Relaxed structures: Co6HfZr2Si6

The amount of Ni in Co6HfZr2Si6 was varied, by putting it in place of one Co atom (site 2 of 2) in cells of 60, 30 and 15 atoms. In each cell the atoms and the lattice relaxed.

Co6HfZr2Si6 (I4/mmm), relaxed in rVV10 (VASP):
{"group": "I4/mmm", "cell": {"a": 3.754, "c": 29.043}, "sites": [["Co", "4d", 0, 0.5, 0.25], ["Co", "8g", 0, 0.5, 0.0826], ["Hf", "2a", 0, 0, 0], ["Si", "4e", 0, 0, 0.126], ["Si", "4e", 0, 0, 0.207], ["Si", "4e", 0, 0, 0.4599], ["Zr", "4e", 0, 0, 0.3336]]}

Co6HfZr2Si6 (I4/mmm), relaxed in r2SCAN-L (VASP):
{"group": "I4/mmm", "cell": {"a": 3.72, "c": 28.779}, "sites": [["Co", "4d", 0, 0.5, 0.25], ["Co", "8g", 0, 0.5, 0.0825], ["Hf", "2a", 0, 0, 0], ["Si", "4e", 0, 0, 0.1258], ["Si", "4e", 0, 0, 0.2071], ["Si", "4e", 0, 0, 0.4599], ["Zr", "4e", 0, 0, 0.3337]]}

Co6HfZr2Si6 (I4/mmm), relaxed in OFR2 (VASP):
{"group": "I4/mmm", "cell": {"a": 3.701, "c": 28.672}, "sites": [["Co", "4d", 0, 0.5, 0.25], ["Co", "8g", 0, 0.5, 0.0825], ["Hf", "2a", 0, 0, 0], ["Si", "4e", 0, 0, 0.1256], ["Si", "4e", 0, 0, 0.2072], ["Si", "4e", 0, 0, 0.4597], ["Zr", "4e", 0, 0, 0.3337]]}

Ni substituting for Co (site 2 of 2) in Co6HfZr2Si6 (I4/mmm), 4.17% Ni, relaxed in r2SCAN (our DFT code):
{"group": "C2", "cell": {"a": 10.501, "b": 10.501, "c": 14.624, "beta": 100.36}, "sites": [["Co", "2b", 0, 0.3745, 0.5], ["Co", "2b", 0, 0.625, 0.5], ["Co", "2b", 0, 0.8756, 0.5], ["Co", "4c", 0.0837, 0.375, 0.8349], ["Co", "4c", 0.0838, 0.6251, 0.8351], ["Co", "4c", 0.0838, 0.875, 0.835], ["Co", "4c", 0.0839, 0.125, 0.8355], ["Co", "4c", 0.1662, 0.875, 0.1647], ["Co", "4c", 0.1662, 0.125, 0.165], ["Co", "4c", 0.1663, 0.6249, 0.165], ["Co", "4c", 0.1663, 0.375, 0.1651], ["Co", "4c", 0.2495, 0.125, 0.4999], ["Co", "4c", 0.2499, 0.375, 0.4997], ["Hf", "2a", 0, 0.4998, 0], ["Hf", "2a", 0, 0, 0], ["Hf", "4c", 0.2499, 0.2501, 0.0002], ["Ni", "2b", 0, 0.1249, 0.5], ["Si", "4c", 0.0202, 0.75, 0.0809], ["Si", "4c", 0.0203, 0.2501, 0.0809], ["Si", "4c", 0.0625, 0.0001, 0.2506], ["Si", "4c", 0.0626, 0.5001, 0.2508], ["Si", "4c", 0.1038, 0.4999, 0.4147], ["Si", "4c", 0.1045, 0.9989, 0.4135], ["Si", "4c", 0.1464, 0.7501, 0.5853], ["Si", "4c", 0.1478, 0.2511, 0.5865], ["Si", "4c", 0.1872, 0.75, 0.7492], ["Si", "4c", 0.1873, 0.2499, 0.7494], ["Si", "4c", 0.2297, 0.5, 0.919], ["Si", "4c", 0.2299, 0.9999, 0.9191], ["Zr", "4c", 0.0831, 0.7501, 0.3322], ["Zr", "4c", 0.0834, 0.2504, 0.3316], ["Zr", "4c", 0.167, 0.5, 0.6679], ["Zr", "4c", 0.1675, 0.9995, 0.6684]]}

Ni substituting for Co (site 2 of 2) in Co6HfZr2Si6 (I4/mmm), 4.17% Ni, relaxed in PBEsol (our DFT code):
{"group": "C2", "cell": {"a": 10.465, "b": 10.464, "c": 14.591, "beta": 100.33}, "sites": [["Co", "2b", 0, 0.3744, 0.5], ["Co", "2b", 0, 0.625, 0.5], ["Co", "2b", 0, 0.8755, 0.5], ["Co", "4c", 0.0836, 0.375, 0.8347], ["Co", "4c", 0.0837, 0.625, 0.8348], ["Co", "4c", 0.0837, 0.875, 0.8348], ["Co", "4c", 0.0838, 0.125, 0.8353], ["Co", "4c", 0.1662, 0.875, 0.1649], ["Co", "4c", 0.1663, 0.125, 0.1652], ["Co", "4c", 0.1663, 0.625, 0.1652], ["Co", "4c", 0.1663, 0.375, 0.1654], ["Co", "4c", 0.2494, 0.125, 0.4999], ["Co", "4c", 0.2499, 0.375, 0.4996], ["Hf", "2a", 0, 0, 0], ["Hf", "2a", 0, 0.4998, 0], ["Hf", "4c", 0.2499, 0.2501, 0.0002], ["Ni", "2b", 0, 0.125, 0.5], ["Si", "4c", 0.0202, 0.75, 0.0807], ["Si", "4c", 0.0203, 0.2501, 0.0807], ["Si", "4c", 0.0626, 0.0001, 0.251], ["Si", "4c", 0.0627, 0.5001, 0.2513], ["Si", "4c", 0.1037, 0.5, 0.4145], ["Si", "4c", 0.1045, 0.9989, 0.4134], ["Si", "4c", 0.1464, 0.75, 0.5855], ["Si", "4c", 0.1478, 0.2511, 0.5866], ["Si", "4c", 0.1871, 0.7499, 0.7488], ["Si", "4c", 0.1872, 0.2499, 0.7489], ["Si", "4c", 0.2297, 0.5, 0.9192], ["Si", "4c", 0.23, 0.9999, 0.9193], ["Zr", "4c", 0.0831, 0.7501, 0.3324], ["Zr", "4c", 0.0834, 0.2504, 0.3317], ["Zr", "4c", 0.167, 0.5, 0.6677], ["Zr", "4c", 0.1675, 0.9995, 0.6682]]}

Ni substituting for Co (site 2 of 2) in Co6HfZr2Si6 (I4/mmm), 4.17% Ni, relaxed in r2SCAN+rVV10 (our DFT code):
{"group": "C2", "cell": {"a": 10.478, "b": 10.477, "c": 14.597, "beta": 100.35}, "sites": [["Co", "2b", 0, 0.3745, 0.5], ["Co", "2b", 0, 0.625, 0.5], ["Co", "2b", 0, 0.8756, 0.5], ["Co", "4c", 0.0837, 0.375, 0.835], ["Co", "4c", 0.0838, 0.625, 0.8351], ["Co", "4c", 0.0838, 0.875, 0.835], ["Co", "4c", 0.0839, 0.125, 0.8355], ["Co", "4c", 0.1662, 0.875, 0.1647], ["Co", "4c", 0.1662, 0.125, 0.165], ["Co", "4c", 0.1662, 0.6249, 0.165], ["Co", "4c", 0.1663, 0.375, 0.1651], ["Co", "4c", 0.2494, 0.125, 0.4999], ["Co", "4c", 0.2499, 0.375, 0.4997], ["Hf", "2a", 0, 0.4998, 0], ["Hf", "2a", 0, 0, 0], ["Hf", "4c", 0.25, 0.2501, 0.0002], ["Ni", "2b", 0, 0.1249, 0.5], ["Si", "4c", 0.0202, 0.75, 0.0809], ["Si", "4c", 0.0203, 0.2501, 0.0808], ["Si", "4c", 0.0625, 0.0001, 0.2507], ["Si", "4c", 0.0626, 0.5001, 0.2509], ["Si", "4c", 0.1038, 0.4999, 0.4147], ["Si", "4c", 0.1045, 0.9989, 0.4134], ["Si", "4c", 0.1464, 0.7501, 0.5854], ["Si", "4c", 0.1478, 0.2511, 0.5865], ["Si", "4c", 0.1872, 0.7499, 0.7492], ["Si", "4c", 0.1873, 0.2499, 0.7493], ["Si", "4c", 0.2297, 0.5, 0.9191], ["Si", "4c", 0.2299, 0.9999, 0.9192], ["Zr", "4c", 0.0831, 0.7501, 0.3322], ["Zr", "4c", 0.0834, 0.2504, 0.3316], ["Zr", "4c", 0.167, 0.5, 0.6679], ["Zr", "4c", 0.1675, 0.9995, 0.6684]]}

Ni substituting for Co (site 2 of 2) in Co6HfZr2Si6 (I4/mmm), 8.33% Ni, spin-polarized, relaxed in r2SCAN (our DFT code):
{"group": "C222", "cell": {"a": 5.253, "b": 28.801, "c": 5.253}, "sites": [["Co", "2a", 0, 0, 0], ["Co", "2b", 0, 0.5, 0], ["Co", "2d", 0, 0, 0.5], ["Co", "4g", 0, 0.1676, 0], ["Co", "4g", 0, 0.3325, 0], ["Co", "4h", 0, 0.1675, 0.5], ["Co", "4h", 0, 0.3322, 0.5], ["Hf", "4k", 0.25, 0.25, 0.7505], ["Ni", "2c", 0, 0.5, 0.5], ["Si", "8l", 0.2486, 0.0431, 0.7513], ["Si", "8l", 0.2496, 0.3752, 0.7496], ["Si", "8l", 0.2499, 0.2096, 0.2498], ["Zr", "8l", 0.2492, 0.0842, 0.2491]]}

Ni substituting for Co (site 2 of 2) in Co6HfZr2Si6 (I4/mmm), 8.33% Ni, spin-polarized, relaxed in PBEsol (our DFT code):
{"group": "C222", "cell": {"a": 5.232, "b": 28.731, "c": 5.232}, "sites": [["Co", "2a", 0, 0, 0], ["Co", "2b", 0, 0.5, 0], ["Co", "2d", 0, 0, 0.5], ["Co", "4g", 0, 0.1674, 0], ["Co", "4g", 0, 0.3326, 0], ["Co", "4h", 0, 0.1674, 0.5], ["Co", "4h", 0, 0.3324, 0.5], ["Hf", "4k", 0.25, 0.25, 0.7504], ["Ni", "2c", 0, 0.5, 0.5], ["Si", "8l", 0.2483, 0.0432, 0.7517], ["Si", "8l", 0.2496, 0.3755, 0.7496], ["Si", "8l", 0.2499, 0.2097, 0.2498], ["Zr", "8l", 0.2491, 0.0841, 0.2491]]}

Ni substituting for Co (site 2 of 2) in Co6HfZr2Si6 (I4/mmm), 8.33% Ni, spin-polarized, relaxed in r2SCAN+rVV10 (our DFT code):
{"group": "C222", "cell": {"a": 5.24, "b": 28.742, "c": 5.24}, "sites": [["Co", "2a", 0, 0, 0], ["Co", "2b", 0, 0.5, 0], ["Co", "2d", 0, 0, 0.5], ["Co", "4g", 0, 0.1676, 0], ["Co", "4g", 0, 0.3325, 0], ["Co", "4h", 0, 0.1675, 0.5], ["Co", "4h", 0, 0.3322, 0.5], ["Hf", "4k", 0.25, 0.25, 0.7505], ["Ni", "2c", 0, 0.5, 0.5], ["Si", "8l", 0.2486, 0.0432, 0.7514], ["Si", "8l", 0.2496, 0.3753, 0.7496], ["Si", "8l", 0.2499, 0.2096, 0.2498], ["Zr", "8l", 0.2492, 0.0842, 0.2492]]}

Ni substituting for Co (site 2 of 2) in Co6HfZr2Si6 (I4/mmm), 16.7% Ni, spin-polarized, relaxed in r2SCAN (our DFT code):
15
Lattice="0 -3.7252 0 -3.7252 0 0 1.8626 -1.8626 -14.3739" pbc="T T T"
Si 0 -3.725 -13.21
Co -1.863 -3.725 -12.002
Co 0 -1.863 -12.01
Si -1.863 -1.863 -10.777
Zr 0 -3.725 -9.605
Si -1.863 -1.863 -8.43
Co -1.863 -3.725 -7.187
Ni 0 -1.863 -7.187
Si 0 -3.725 -5.944
Zr -1.863 -1.863 -4.769
Si 0 -3.725 -3.597
Co -1.863 -3.725 -2.371
Co 0 -1.863 -2.364
Si -1.863 -1.863 -1.164
Hf 0 0 0

Ni substituting for Co (site 2 of 2) in Co6HfZr2Si6 (I4/mmm), 16.7% Ni, spin-polarized, relaxed in PBEsol (our DFT code):
15
Lattice="0 -3.6988 0 -3.6988 0 0 1.8494 -1.8494 -14.3959" pbc="T T T"
Si 0 -3.699 -13.237
Co -1.849 -3.699 -12.021
Co 0 -1.849 -12.03
Si -1.849 -1.849 -10.788
Zr 0 -3.699 -9.636
Si -1.849 -1.849 -8.457
Co -1.849 -3.699 -7.198
Ni 0 -1.849 -7.198
Si 0 -3.699 -5.939
Zr -1.849 -1.849 -4.76
Si 0 -3.699 -3.608
Co -1.849 -3.699 -2.375
Co 0 -1.849 -2.366
Si -1.849 -1.849 -1.159
Hf 0 0 0

Ni substituting for Co (site 2 of 2) in Co6HfZr2Si6 (I4/mmm), 16.7% Ni, spin-polarized, relaxed in rVV10 (VASP):
15
Lattice="0 -3.7578 0 -3.7578 0 0 1.8789 -1.8789 -14.5573" pbc="T T T"
Si 0 -3.758 -13.393
Co -1.879 -3.758 -12.155
Co 0 -1.879 -12.165
Si -1.879 -1.879 -10.9
Zr 0 -3.758 -9.741
Si -1.879 -1.879 -8.554
Co -1.879 -3.758 -7.279
Ni 0 -1.879 -7.279
Si 0 -3.758 -6.003
Zr -1.879 -1.879 -4.816
Si 0 -3.758 -3.658
Co -1.879 -3.758 -2.402
Co 0 -1.879 -2.392
Si -1.879 -1.879 -1.164
Hf 0 0 0

Ni substituting for Co (site 2 of 2) in Co6HfZr2Si6 (I4/mmm), 16.7% Ni, spin-polarized, relaxed in r2SCAN+rVV10 (our DFT code):
15
Lattice="0 -3.7165 0 -3.7165 0 0 1.8583 -1.8583 -14.3477" pbc="T T T"
Si 0 -3.717 -13.187
Co -1.858 -3.717 -11.981
Co 0 -1.858 -11.988
Si -1.858 -1.858 -10.757
Zr 0 -3.717 -9.588
Si -1.858 -1.858 -8.416
Co -1.858 -3.717 -7.174
Ni 0 -1.858 -7.174
Si 0 -3.717 -5.932
Zr -1.858 -1.858 -4.759
Si 0 -3.717 -3.591
Co -1.858 -3.717 -2.367
Co 0 -1.858 -2.359
Si -1.858 -1.858 -1.161
Hf 0 0 0
